Relaxed structures: CuInO2

Films of CuInO2 with (10-10) faces were cut to different thicknesses. Each has the bulk's composition, and bare surfaces. The in-plane lattice was held at the bulk's, and all atoms relaxed.

The (10-10) surface of CuInO2 (R-3m), 3.8 Å film, relaxed in PBEsol (GPAW):
16
Lattice="3.2995 0 0 0 17.3698 0 0 0 15.8669" pbc="T T F"
O 1.65 3.627 6.16
In 1.65 14.911 6.508
In 0 2.648 7.102
Cu 1.65 5.204 7.117
O 0 13.611 7.06
O 1.65 1.429 7.691
O 1.65 6.965 7.704
Cu 0 11.878 7.667
O 0 4.615 8.163
O 0 10.151 8.176
Cu 1.65 17.072 8.2
Cu 0 6.376 8.75
In 1.65 8.932 8.765
O 1.65 15.338 8.807
In 0 14.039 9.359
O 0 7.953 9.707
